Computed properties of HgZnSiSe2S2 (C2)

This crystal was derived from HgZnSiSe4 (I-4; itself made from ZnAl2Se4 by substitution) by making a 1 + 1 superlattice of Se and S (001) planes (on the ordered crystal's own axes).

Method
We optimised the atoms and lattice with plane-wave PBEsol in GPAW, keeping the symmetry. We then ran the hybrid HSE06@PBE (GPAW) and PBE+D3(BJ)+U (VASP; U = 7.5 eV on Zn d) on the result.

Computing times, on virtual CPUs of a shared server
Method | k-points | One run
PBEsol (GPAW) | 5×5×5 | 6.8 min on 2 CPUs
PBE+D3(BJ)+U (VASP) | 5×5×5 | not given
r2SCAN+rVV10 (VASP) | 5×5×5 | not given
HSE06@PBE (GPAW) | 3×3×3 | 2.4 min on 2 CPUs
One run is the wall time to compute the 7-atom cell from scratch, at fixed geometry with those k-points, plus any analysis of its bands, orbitals and charges, which differs between methods.

Spin-orbit coupling is left out of the properties listed below, though the crystal holds Hg. The formation energy's elemental references include the S8 molecule. A review of the runs doubts the band gap from HSE06@PBE (GPAW), as the step to a band edge, which was taken from another method's bands, may not hold here.

Structure
The crystal is monoclinic (C2). Its primitive cell in POSCAR format:
HgZnSiSe2S2
1.0
5.3173 -0.0406 0
-0.0406 5.2957 0
2.6383 2.6275 5.6686
Si Zn S Se Hg
1 1 2 2 1
Direct
0.495 0.495 0.0099
0.9957 0.9957 0.0087
0.5875 0.6425 0.2344
0.178 0.1231 0.2344
0.8936 0.4222 0.7593
0.347 0.8185 0.7593
0.7531 0.2531 0.4939

Zn has 2 S at 2.38 and 2 Se at 2.46 Å; Si has 2 S at 2.16 and 2 Se at 2.30 Å; Hg has 2 S at 2.57 and 2 Se at 2.62 Å.

Stability
At 0 K, the machine-learned potential PET-OMAD-S finds no imaginary vibration in a supercell of 56 atoms.

Properties
Property | PBEsol | HSE06@PBE | PBE+D3(BJ)+U
Band gap (eV) | 1.02 | 2.02 | 1.13
Formation energy (eV/atom) | −0.486 | n/a | n/a
Volume per atom (Å³) | 22.80 | n/a | n/a
Harmonic-mean electron mass (m_e) | 0.172 | n/a | 0.188
Harmonic-mean hole mass (m_e) | 0.36 | n/a | 0.36

In PBEsol the gap is indirect; the valence edge is mainly Se p.